Relaxed structures: SiC

In SiC, one C atom in 27 was replaced by O, S or Cl. All runs used one cell of 54 atoms, in which the atoms and the lattice relaxed.

SiC (F-43m), relaxed in vdW-DF3-opt2 (Quantum ESPRESSO):
{"group": "F-43m", "cell": {"a": 4.377}, "sites": [["C", "4d", 0.25, 0.25, 0.75], ["Si", "4a", 0, 0, 0]]}

SiC (F-43m), relaxed in r2SCAN+D3(BJ) (our DFT code):
{"group": "F-43m", "cell": {"a": 4.342}, "sites": [["C", "4d", 0.25, 0.25, 0.75], ["Si", "4a", 0, 0, 0]]}

SiC (F-43m), relaxed in r2SCANh (our DFT code):
{"group": "F-43m", "cell": {"a": 4.348}, "sites": [["C", "4d", 0.25, 0.25, 0.75], ["Si", "4a", 0, 0, 0]]}

O substituting for C in SiC (F-43m), 1 in 27, relaxed in r2SCAN (our DFT code):
{"group": "F-43m", "cell": {"a": 13.062}, "sites": [["C", "16e", 0.0833, 0.0833, 0.0833], ["C", "16e", 0.0835, 0.0835, 0.4165], ["C", "24g", 0.0832, 0.25, 0.25], ["C", "48h", 0.0837, 0.0837, 0.7506], ["O", "4d", 0.25, 0.25, 0.75], ["Si", "4a", 0, 0, 0], ["Si", "16e", 0.1612, 0.1612, 0.6612], ["Si", "16e", 0.1668, 0.1668, 0.3332], ["Si", "24f", 0, 0, 0.3342], ["Si", "48h", 0.0005, 0.1666, 0.1666]]}

O substituting for C in SiC (F-43m), 1 in 27, relaxed in PBEsol (our DFT code):
{"group": "F-43m", "cell": {"a": 13.063}, "sites": [["C", "16e", 0.0833, 0.0833, 0.0833], ["C", "16e", 0.0835, 0.0835, 0.4165], ["C", "24g", 0.0832, 0.25, 0.25], ["C", "48h", 0.0836, 0.0836, 0.7507], ["O", "4d", 0.25, 0.25, 0.75], ["Si", "4a", 0, 0, 0], ["Si", "16e", 0.1613, 0.1613, 0.6613], ["Si", "16e", 0.1668, 0.1668, 0.3332], ["Si", "24f", 0, 0, 0.3342], ["Si", "48h", 0.0005, 0.1666, 0.1666]]}

O substituting for C in SiC (F-43m), 1 in 27, relaxed in r2SCAN+D3(BJ) (our DFT code):
{"group": "F-43m", "cell": {"a": 13.019}, "sites": [["C", "16e", 0.0833, 0.0833, 0.0833], ["C", "16e", 0.0835, 0.0835, 0.4165], ["C", "24g", 0.0832, 0.25, 0.25], ["C", "48h", 0.0837, 0.0837, 0.7506], ["O", "4d", 0.25, 0.25, 0.75], ["Si", "4a", 0, 0, 0], ["Si", "16e", 0.1612, 0.1612, 0.6612], ["Si", "16e", 0.1668, 0.1668, 0.3332], ["Si", "24f", 0, 0, 0.3341], ["Si", "48h", 0.0005, 0.1666, 0.1666]]}

O substituting for C in SiC (F-43m), 1 in 27, relaxed in r2SCANh (our DFT code):
{"group": "F-43m", "cell": {"a": 13.038}, "sites": [["C", "16e", 0.0833, 0.0833, 0.0833], ["C", "16e", 0.0835, 0.0835, 0.4165], ["C", "24g", 0.0832, 0.25, 0.25], ["C", "48h", 0.0837, 0.0837, 0.7506], ["O", "4d", 0.25, 0.25, 0.75], ["Si", "4a", 0, 0, 0], ["Si", "16e", 0.1612, 0.1612, 0.6612], ["Si", "16e", 0.1668, 0.1668, 0.3332], ["Si", "24f", 0, 0, 0.3341], ["Si", "48h", 0.0004, 0.1665, 0.1665]]}

O substituting for C in SiC (F-43m), 1 in 27, relaxed in HSE06 (our DFT code):
{"group": "F-43m", "cell": {"a": 13.039}, "sites": [["C", "16e", 0.0833, 0.0833, 0.0833], ["C", "16e", 0.0835, 0.0835, 0.4165], ["C", "24g", 0.0832, 0.25, 0.25], ["C", "48h", 0.0837, 0.0837, 0.7506], ["O", "4d", 0.25, 0.25, 0.75], ["Si", "4a", 0, 0, 0], ["Si", "16e", 0.1613, 0.1613, 0.6613], ["Si", "16e", 0.1668, 0.1668, 0.3332], ["Si", "24f", 0, 0, 0.3341], ["Si", "48h", 0.0004, 0.1665, 0.1665]]}

S substituting for C in SiC (F-43m), 1 in 27, relaxed in r2SCAN (our DFT code):
{"group": "F-43m", "cell": {"a": 13.144}, "sites": [["C", "16e", 0.0834, 0.0834, 0.0834], ["C", "16e", 0.0836, 0.0836, 0.4164], ["C", "24g", 0.0833, 0.25, 0.25], ["C", "48h", 0.0821, 0.0821, 0.7508], ["S", "4d", 0.25, 0.25, 0.75], ["Si", "4a", 0, 0, 0], ["Si", "16e", 0.1534, 0.1534, 0.6534], ["Si", "16e", 0.1669, 0.1669, 0.3331], ["Si", "24f", 0, 0, 0.3343], ["Si", "48h", 0.0008, 0.1666, 0.1666]]}

S substituting for C in SiC (F-43m), 1 in 27, relaxed in PBEsol (our DFT code):
{"group": "F-43m", "cell": {"a": 13.142}, "sites": [["C", "16e", 0.0833, 0.0833, 0.0833], ["C", "16e", 0.0836, 0.0836, 0.4164], ["C", "24g", 0.0833, 0.25, 0.25], ["C", "48h", 0.082, 0.082, 0.7509], ["S", "4d", 0.25, 0.25, 0.75], ["Si", "4a", 0, 0, 0], ["Si", "16e", 0.1533, 0.1533, 0.6533], ["Si", "16e", 0.1669, 0.1669, 0.3331], ["Si", "24f", 0, 0, 0.3342], ["Si", "48h", 0.0009, 0.1666, 0.1666]]}

S substituting for C in SiC (F-43m), 1 in 27, relaxed in vdW-DF3-opt2 (Quantum ESPRESSO):
{"group": "F-43m", "cell": {"a": 13.206}, "sites": [["C", "16e", 0.0834, 0.0834, 0.0834], ["C", "16e", 0.0836, 0.0836, 0.4164], ["C", "24g", 0.0833, 0.25, 0.25], ["C", "48h", 0.082, 0.082, 0.7509], ["S", "4d", 0.25, 0.25, 0.75], ["Si", "4a", 0, 0, 0], ["Si", "16e", 0.1533, 0.1533, 0.6533], ["Si", "16e", 0.1669, 0.1669, 0.3331], ["Si", "24f", 0, 0, 0.3342], ["Si", "48h", 0.0008, 0.1666, 0.1666]]}

S substituting for C in SiC (F-43m), 1 in 27, relaxed in r2SCAN+D3(BJ) (our DFT code):
{"group": "F-43m", "cell": {"a": 13.099}, "sites": [["C", "16e", 0.0834, 0.0834, 0.0834], ["C", "16e", 0.0836, 0.0836, 0.4164], ["C", "24g", 0.0833, 0.25, 0.25], ["C", "48h", 0.0821, 0.0821, 0.7508], ["S", "4d", 0.25, 0.25, 0.75], ["Si", "4a", 0, 0, 0], ["Si", "16e", 0.1534, 0.1534, 0.6534], ["Si", "16e", 0.1669, 0.1669, 0.3331], ["Si", "24f", 0, 0, 0.3342], ["Si", "48h", 0.0008, 0.1666, 0.1666]]}

S substituting for C in SiC (F-43m), 1 in 27, relaxed in r2SCANh (our DFT code):
{"group": "F-43m", "cell": {"a": 13.119}, "sites": [["C", "16e", 0.0834, 0.0834, 0.0834], ["C", "16e", 0.0837, 0.0837, 0.4163], ["C", "24g", 0.0833, 0.25, 0.25], ["C", "48h", 0.0821, 0.0821, 0.7508], ["S", "4d", 0.25, 0.25, 0.75], ["Si", "4a", 0, 0, 0], ["Si", "16e", 0.1533, 0.1533, 0.6533], ["Si", "16e", 0.1668, 0.1668, 0.3332], ["Si", "24f", 0, 0, 0.3343], ["Si", "48h", 0.0008, 0.1666, 0.1666]]}

S substituting for C in SiC (F-43m), 1 in 27, relaxed in HSE06 (our DFT code):
{"group": "F-43m", "cell": {"a": 13.12}, "sites": [["C", "16e", 0.0834, 0.0834, 0.0834], ["C", "16e", 0.0837, 0.0837, 0.4163], ["C", "24g", 0.0833, 0.25, 0.25], ["C", "48h", 0.0821, 0.0821, 0.7508], ["S", "4d", 0.25, 0.25, 0.75], ["Si", "4a", 0, 0, 0], ["Si", "16e", 0.1533, 0.1533, 0.6533], ["Si", "16e", 0.1668, 0.1668, 0.3332], ["Si", "24f", 0, 0, 0.3343], ["Si", "48h", 0.0009, 0.1666, 0.1666]]}

Cl substituting for C in SiC (F-43m), 1 in 27, spin-polarized, relaxed in r2SCAN (our DFT code):
{"group": "F-43m", "cell": {"a": 13.154}, "sites": [["C", "16e", 0.0834, 0.0834, 0.0834], ["C", "16e", 0.084, 0.084, 0.416], ["C", "24g", 0.0834, 0.25, 0.25], ["C", "48h", 0.0821, 0.0821, 0.7515], ["Cl", "4d", 0.25, 0.25, 0.75], ["Si", "4a", 0, 0, 0], ["Si", "16e", 0.1471, 0.1471, 0.6471], ["Si", "16e", 0.1667, 0.1667, 0.3333], ["Si", "24f", 0, 0, 0.3351], ["Si", "48h", 0.001, 0.1666, 0.1666]]}

Cl substituting for C in SiC (F-43m), 1 in 27, spin-polarized, relaxed in PBEsol (our DFT code):
{"group": "F-43m", "cell": {"a": 13.152}, "sites": [["C", "16e", 0.0834, 0.0834, 0.0834], ["C", "16e", 0.0839, 0.0839, 0.4161], ["C", "24g", 0.0834, 0.25, 0.25], ["C", "48h", 0.0821, 0.0821, 0.7516], ["Cl", "4d", 0.25, 0.25, 0.75], ["Si", "4a", 0, 0, 0], ["Si", "16e", 0.1475, 0.1475, 0.6475], ["Si", "16e", 0.1667, 0.1667, 0.3333], ["Si", "24f", 0, 0, 0.3349], ["Si", "48h", 0.0011, 0.1666, 0.1666]]}

Cl substituting for C in SiC (F-43m), 1 in 27, spin-polarized, relaxed in r2SCAN+D3(BJ) (our DFT code):
{"group": "F-43m", "cell": {"a": 13.11}, "sites": [["C", "16e", 0.0834, 0.0834, 0.0834], ["C", "16e", 0.084, 0.084, 0.416], ["C", "24g", 0.0834, 0.25, 0.25], ["C", "48h", 0.0821, 0.0821, 0.7516], ["Cl", "4d", 0.25, 0.25, 0.75], ["Si", "4a", 0, 0, 0], ["Si", "16e", 0.1472, 0.1472, 0.6472], ["Si", "16e", 0.1667, 0.1667, 0.3333], ["Si", "24f", 0, 0, 0.3351], ["Si", "48h", 0.001, 0.1666, 0.1666]]}
